Relaxed structures: InCrO3

One point defect at a time was put into InCrO3: In-on-Cr antisite; H interstitial. The perfect cell has 40 atoms. Its lattice was held, and the atoms relaxed.

InCrO3 (R-3), spin-polarized, relaxed in r2SCAN:
{"group": "R-3", "cell": {"a": 5.237, "c": 14.13}, "sites": [["Cr", "6c", 0, 0, 0.3443], ["In", "6c", 0, 0, 0.137], ["O", "18f", 0.0226, 0.713, 0.2551]]}

InCrO3 (R-3), spin-polarized, relaxed in r2SCAN+rVV10:
{"group": "R-3", "cell": {"a": 5.226, "c": 14.075}, "sites": [["Cr", "6c", 0, 0, 0.3445], ["In", "6c", 0, 0, 0.1368], ["O", "18f", 0.023, 0.7133, 0.255]]}

A neutral In-on-Cr antisite in InCrO3 (R-3), 40-atom cell, spin-polarized, relaxed in r2SCAN:
{"group": "R3", "cell": {"a": 10.473, "c": 14.13}, "sites": [["Cr", "3a", 0, 0, 0.345], ["Cr", "9b", 0.1662, 0.8326, 0.9888], ["Cr", "9b", 0.1685, 0.3389, 0.6783], ["In", "3a", 0, 0, 0.1375], ["In", "3a", 0, 0, 0.6459], ["In", "3a", 0, 0, 0.862], ["In", "9b", 0.005, 0.5039, 0.8614], ["In", "9b", 0.167, 0.3354, 0.4698], ["O", "9b", 0.0119, 0.3579, 0.7445], ["O", "9b", 0.0126, 0.8237, 0.0784], ["O", "9b", 0.0181, 0.854, 0.7496], ["O", "9b", 0.0223, 0.6791, 0.59], ["O", "9b", 0.0243, 0.1928, 0.5851], ["O", "9b", 0.1547, 0.0132, 0.2552], ["O", "9b", 0.1568, 0.4805, 0.5895], ["O", "9b", 0.1779, 0.1553, 0.4126]]}

A neutral In-on-Cr antisite in InCrO3 (R-3), 40-atom cell, spin-polarized, relaxed in PBEsol:
{"group": "R3", "cell": {"a": 10.446, "c": 14.091}, "sites": [["Cr", "3a", 0, 0, 0.3449], ["Cr", "9b", 0.1662, 0.8325, 0.9891], ["Cr", "9b", 0.1687, 0.3394, 0.678], ["In", "3a", 0, 0, 0.1364], ["In", "3a", 0, 0, 0.6457], ["In", "3a", 0, 0, 0.8629], ["In", "9b", 0.0055, 0.5045, 0.8625], ["In", "9b", 0.167, 0.3356, 0.4685], ["O", "9b", 0.0122, 0.8223, 0.0779], ["O", "9b", 0.0124, 0.3199, 0.0774], ["O", "9b", 0.0203, 0.8547, 0.7495], ["O", "9b", 0.0236, 0.6787, 0.5906], ["O", "9b", 0.0257, 0.1941, 0.5851], ["O", "9b", 0.1551, 0.0148, 0.2559], ["O", "9b", 0.1555, 0.48, 0.5902], ["O", "9b", 0.1776, 0.1541, 0.412]]}

A neutral In-on-Cr antisite in InCrO3 (R-3), 40-atom cell, spin-polarized, relaxed in r2SCAN+rVV10:
{"group": "R3", "cell": {"a": 10.451, "c": 14.075}, "sites": [["Cr", "3a", 0, 0, 0.3451], ["Cr", "9b", 0.1662, 0.8325, 0.9887], ["Cr", "9b", 0.1684, 0.3389, 0.6784], ["In", "3a", 0, 0, 0.1372], ["In", "3a", 0, 0, 0.6456], ["In", "3a", 0, 0, 0.8622], ["In", "9b", 0.0051, 0.504, 0.8617], ["In", "9b", 0.1671, 0.3356, 0.4695], ["O", "9b", 0.012, 0.358, 0.7447], ["O", "9b", 0.0125, 0.8234, 0.0785], ["O", "9b", 0.0185, 0.8543, 0.7497], ["O", "9b", 0.0225, 0.6792, 0.5899], ["O", "9b", 0.0244, 0.1929, 0.5851], ["O", "9b", 0.1548, 0.0135, 0.2551], ["O", "9b", 0.1566, 0.4805, 0.5894], ["O", "9b", 0.1778, 0.1552, 0.4127]]}

A neutral H interstitial in InCrO3 (R-3), 40-atom cell, spin-polarized, relaxed in r2SCAN:
41
Lattice="0 6.0466 4.71 -5.2365 3.0233 -4.71 -5.2365 -3.0233 4.71" pbc="T T T"
In -5.258 3.002 -2.711
O -4.359 1.707 -1.043
O -6.79 2.91 -1.047
O -4.553 4.406 -1.031
Cr -7.861 1.518 -0.089
Cr -2.607 1.49 -0.104
Cr -5.292 5.962 -0.035
Cr -5.224 2.993 0.214
O -1.043 1.606 1.149
O -3.28 0.092 1.156
O -8.585 0.151 1.181
O -6.299 1.614 1.159
O -8.732 2.836 1.157
O -3.479 2.789 1.158
O -5.891 4.587 1.205
O -3.734 6.138 1.175
O -6.124 7.317 1.17
In -5.215 0.03 1.962
In -7.797 4.523 2.01
In -2.645 4.532 1.985
H -10.163 3.788 2.554
In -7.858 1.495 2.845
In -2.623 1.487 2.824
In -5.246 6.037 2.879
O -9.727 4.215 3.324
O -6.794 -0.144 3.628
O -4.559 1.387 3.627
O -7.203 5.943 3.648
O -4.333 -1.292 3.665
O -7.004 3.223 3.664
O -1.772 3.181 3.681
O -4.175 4.409 3.658
O -1.926 5.913 3.651
Cr -5.227 2.999 4.597
Cr -5.243 -0.016 4.881
Cr -2.621 4.502 4.922
Cr -7.854 4.55 5.004
O -5.968 1.581 5.829
O -3.647 3.064 5.856
O -5.963 4.31 5.887
In -5.258 3.123 7.512

A neutral H interstitial in InCrO3 (R-3), 40-atom cell, spin-polarized, relaxed in PBEsol:
41
Lattice="0 6.0308 4.697 -5.2228 3.0154 -4.697 -5.2228 -3.0154 4.697" pbc="T T T"
In -5.248 2.991 -2.739
O -4.325 1.733 -1.049
O -6.786 2.877 -1.029
O -4.563 4.409 -1.04
Cr -7.865 1.497 -0.098
Cr -2.61 1.485 -0.098
Cr -5.274 5.952 -0.011
Cr -5.21 2.976 0.195
O -8.546 0.074 1.108
O -3.283 0.083 1.142
O -6.311 1.622 1.134
O -1.064 1.616 1.145
O -3.494 2.757 1.145
O -3.675 6.163 1.129
O -8.768 2.825 1.203
O -5.781 4.559 1.203
O -6.138 7.261 1.187
In -7.729 4.578 1.832
In -5.231 0.014 1.936
In -2.653 4.506 1.96
H -9.663 3.676 2.731
In -7.841 1.478 2.836
In -2.631 1.48 2.836
In -5.228 6.032 2.923
O -9.565 4.286 3.521
O -6.784 -0.157 3.635
O -4.582 1.398 3.649
O -6.983 3.245 3.61
O -7.23 5.916 3.629
O -4.351 -1.278 3.661
O -1.757 3.173 3.717
O -4.166 4.372 3.655
O -1.956 5.897 3.656
Cr -5.253 2.999 4.568
Cr -5.254 -0.006 4.885
Cr -7.837 4.493 4.866
Cr -2.631 4.499 4.908
O -5.936 1.6 5.83
O -3.723 3.138 5.849
O -6.149 4.32 5.783
In -5.286 3.093 7.483

A neutral H interstitial in InCrO3 (R-3), 40-atom cell, spin-polarized, relaxed in r2SCAN+rVV10:
41
Lattice="0 6.034 4.6916 -5.2256 3.017 -4.6916 -5.2256 -3.017 4.6916" pbc="T T T"
In -5.247 2.995 -2.703
O -4.348 1.705 -1.04
O -6.775 2.904 -1.043
O -4.544 4.398 -1.028
Cr -7.844 1.516 -0.091
Cr -2.6 1.487 -0.106
Cr -5.281 5.95 -0.035
Cr -5.213 2.987 0.217
O -1.04 1.605 1.146
O -3.271 0.091 1.154
O -8.566 0.151 1.178
O -6.287 1.613 1.157
O -8.715 2.829 1.152
O -3.472 2.782 1.155
O -5.875 4.576 1.205
O -3.726 6.13 1.172
O -6.114 7.3 1.169
In -5.205 0.029 1.949
In -7.781 4.513 1.999
In -2.64 4.524 1.974
H -10.149 3.777 2.538
In -7.841 1.492 2.837
In -2.618 1.484 2.816
In -5.236 6.024 2.872
O -9.704 4.2 3.308
O -4.321 -1.286 3.646
O -6.779 -0.147 3.61
O -4.553 1.386 3.61
O -4.165 4.398 3.643
O -7.191 5.931 3.633
O -1.922 5.901 3.636
O -6.989 3.218 3.651
O -1.766 3.176 3.666
Cr -5.218 2.993 4.577
Cr -5.231 -0.016 4.862
Cr -2.616 4.492 4.905
Cr -7.84 4.543 4.986
O -5.955 1.577 5.807
O -3.641 3.058 5.835
O -5.955 4.299 5.864
In -5.243 3.114 7.489
